Relaxed structures: TiSn2S3Se3

Biaxial strain was applied to TiSn2S3Se3 in the (0001) plane. Positive strain is tensile. Indices refer to the conventional cell of the ordered crystal (P3m1). The atoms and the rest of the lattice relaxed, so that the only stress is the imposed one.

TiSn2S3Se3 (P3m1), +0.8% biaxial strain in the (0001) plane, relaxed in PBE+D3(BJ) (GPAW):
{"group": "P3m1", "cell": {"a": 3.686, "c": 17.422}, "sites": [["S", "1b", "1/3", "2/3", 0.5721], ["S", "1b", "1/3", "2/3", 0.9147], ["S", "1c", "2/3", "1/3", 0.4135], ["Se", "1b", "1/3", "2/3", 0.2557], ["Se", "1c", "2/3", "1/3", 0.0933], ["Se", "1c", "2/3", "1/3", 0.7505], ["Sn", "1a", 0, 0, 0.6569], ["Sn", "1a", 0, 0, 0.9997], ["Ti", "1a", 0, 0, 0.3436]]}

TiSn2S3Se3 (P3m1), +1.6% biaxial strain in the (0001) plane, relaxed in PBE+D3(BJ) (GPAW):
{"group": "P3m1", "cell": {"a": 3.716, "c": 17.304}, "sites": [["S", "1b", "1/3", "2/3", 0.5723], ["S", "1b", "1/3", "2/3", 0.9147], ["S", "1c", "2/3", "1/3", 0.4129], ["Se", "1b", "1/3", "2/3", 0.2556], ["Se", "1c", "2/3", "1/3", 0.0934], ["Se", "1c", "2/3", "1/3", 0.7507], ["Sn", "1a", 0, 0, 0.6571], ["Sn", "1a", 0, 0, 0.9997], ["Ti", "1a", 0, 0, 0.3436]]}

TiSn2S3Se3 (P3m1), +2.4% biaxial strain in the (0001) plane, relaxed in PBE+D3(BJ) (GPAW):
{"group": "P3m1", "cell": {"a": 3.745, "c": 17.173}, "sites": [["S", "1b", "1/3", "2/3", 0.5725], ["S", "1b", "1/3", "2/3", 0.9146], ["S", "1c", "2/3", "1/3", 0.4123], ["Se", "1b", "1/3", "2/3", 0.2555], ["Se", "1c", "2/3", "1/3", 0.0935], ["Se", "1c", "2/3", "1/3", 0.7511], ["Sn", "1a", 0, 0, 0.6574], ["Sn", "1a", 0, 0, 0.9997], ["Ti", "1a", 0, 0, 0.3435]]}

TiSn2S3Se3 (P3m1), +2.4% biaxial strain in the (0001) plane, other dimensions held, relaxed in PBE+D3(BJ) (GPAW):
{"group": "P3m1", "cell": {"a": 3.745, "c": 17.526}, "sites": [["S", "1b", "1/3", "2/3", 0.5736], ["S", "1b", "1/3", "2/3", 0.9166], ["S", "1c", "2/3", "1/3", 0.4111], ["Se", "1b", "1/3", "2/3", 0.2568], ["Se", "1c", "2/3", "1/3", 0.0924], ["Se", "1c", "2/3", "1/3", 0.7491], ["Sn", "1a", 0, 0, 0.0002], ["Sn", "1a", 0, 0, 0.657], ["Ti", "1a", 0, 0, 0.3433]]}
